Relaxed structures: WCr2PtN

In WCr2PtN, every N atom was replaced by C or P. Each began in the structure of WCr2PtN, and the atoms and the lattice relaxed within its symmetry.

WCr2PtN (P4/mmm), spin-polarized, relaxed in TM (VASP):
{"group": "P4/mmm", "cell": {"a": 3.91, "c": 4.006}, "sites": [["Cr", "2e", 0, 0.5, 0.5], ["N", "1b", 0, 0, 0.5], ["Pt", "1c", 0.5, 0.5, 0], ["W", "1a", 0, 0, 0]]}

WCr2PtN (P4/mmm), spin-polarized, relaxed in HSE06 (our DFT code):
{"group": "P4/mmm", "cell": {"a": 3.966, "c": 4.033}, "sites": [["Cr", "2e", 0, 0.5, 0.5], ["N", "1b", 0, 0, 0.5], ["Pt", "1c", 0.5, 0.5, 0], ["W", "1a", 0, 0, 0]]}

WCr2PtC (P4/mmm), spin-polarized, unstable to distortion according to a learned potential, relaxed in PBEsol (our DFT code):
{"group": "P4/mmm", "cell": {"a": 3.858, "c": 4.055}, "sites": [["C", "1b", 0, 0, 0.5], ["Cr", "2e", 0, 0.5, 0.5], ["Pt", "1c", 0.5, 0.5, 0], ["W", "1a", 0, 0, 0]]}

WCr2PtC (P4/mmm), spin-polarized, unstable to distortion according to a learned potential, relaxed in TM (VASP):
{"group": "P4/mmm", "cell": {"a": 3.893, "c": 4.053}, "sites": [["C", "1b", 0, 0, 0.5], ["Cr", "2e", 0, 0.5, 0.5], ["Pt", "1c", 0.5, 0.5, 0], ["W", "1a", 0, 0, 0]]}

WCr2PtC (P4/mmm), spin-polarized, unstable to distortion according to a learned potential, relaxed in HSE06 (our DFT code):
{"group": "P4/mmm", "cell": {"a": 3.977, "c": 4.071}, "sites": [["C", "1b", 0, 0, 0.5], ["Cr", "2e", 0, 0.5, 0.5], ["Pt", "1c", 0.5, 0.5, 0], ["W", "1a", 0, 0, 0]]}

WCr2PtP (P4/mmm), spin-polarized, unstable to distortion according to a learned potential, relaxed in PBEsol (our DFT code):
{"group": "P4/mmm", "cell": {"a": 4.15, "c": 4.396}, "sites": [["Cr", "2e", 0, 0.5, 0.5], ["P", "1b", 0, 0, 0.5], ["Pt", "1c", 0.5, 0.5, 0], ["W", "1a", 0, 0, 0]]}

WCr2PtP (P4/mmm), spin-polarized, unstable to distortion according to a learned potential, relaxed in TM (VASP):
{"group": "P4/mmm", "cell": {"a": 4.187, "c": 4.393}, "sites": [["Cr", "2e", 0, 0.5, 0.5], ["P", "1b", 0, 0, 0.5], ["Pt", "1c", 0.5, 0.5, 0], ["W", "1a", 0, 0, 0]]}

WCr2PtP (P4/mmm), spin-polarized, unstable to distortion according to a learned potential, relaxed in HSE06 (our DFT code) (doubtful):
{"group": "P4/mmm", "cell": {"a": 4.353, "c": 4.445}, "sites": [["Cr", "2e", 0, 0.5, 0.5], ["P", "1b", 0, 0, 0.5], ["Pt", "1c", 0.5, 0.5, 0], ["W", "1a", 0, 0, 0]]}

WCr2PtC (P4/mmm), held on the lattice of WCr2PtN, spin-polarized, relaxed in r2SCAN (our DFT code):
{"group": "P4/mmm", "cell": {"a": 3.948, "c": 4.027}, "sites": [["C", "1b", 0, 0, 0.5], ["Cr", "2e", 0, 0.5, 0.5], ["Pt", "1c", 0.5, 0.5, 0], ["W", "1a", 0, 0, 0]]}

WCr2PtC (P4/mmm), held on the lattice of WCr2PtN, spin-polarized, relaxed in PBEsol (our DFT code):
{"group": "P4/mmm", "cell": {"a": 3.856, "c": 4.006}, "sites": [["C", "1b", 0, 0, 0.5], ["Cr", "2e", 0, 0.5, 0.5], ["Pt", "1c", 0.5, 0.5, 0], ["W", "1a", 0, 0, 0]]}

WCr2PtC (P4/mmm), held on the lattice of WCr2PtN, spin-polarized, relaxed in TM (VASP):
{"group": "P4/mmm", "cell": {"a": 3.91, "c": 4.006}, "sites": [["C", "1b", 0, 0, 0.5], ["Cr", "2e", 0, 0.5, 0.5], ["Pt", "1c", 0.5, 0.5, 0], ["W", "1a", 0, 0, 0]]}

WCr2PtC (P4/mmm), held on the lattice of WCr2PtN, spin-polarized, relaxed in HSE06 (our DFT code):
{"group": "P4/mmm", "cell": {"a": 3.966, "c": 4.032}, "sites": [["C", "1b", 0, 0, 0.5], ["Cr", "2e", 0, 0.5, 0.5], ["Pt", "1c", 0.5, 0.5, 0], ["W", "1a", 0, 0, 0]]}
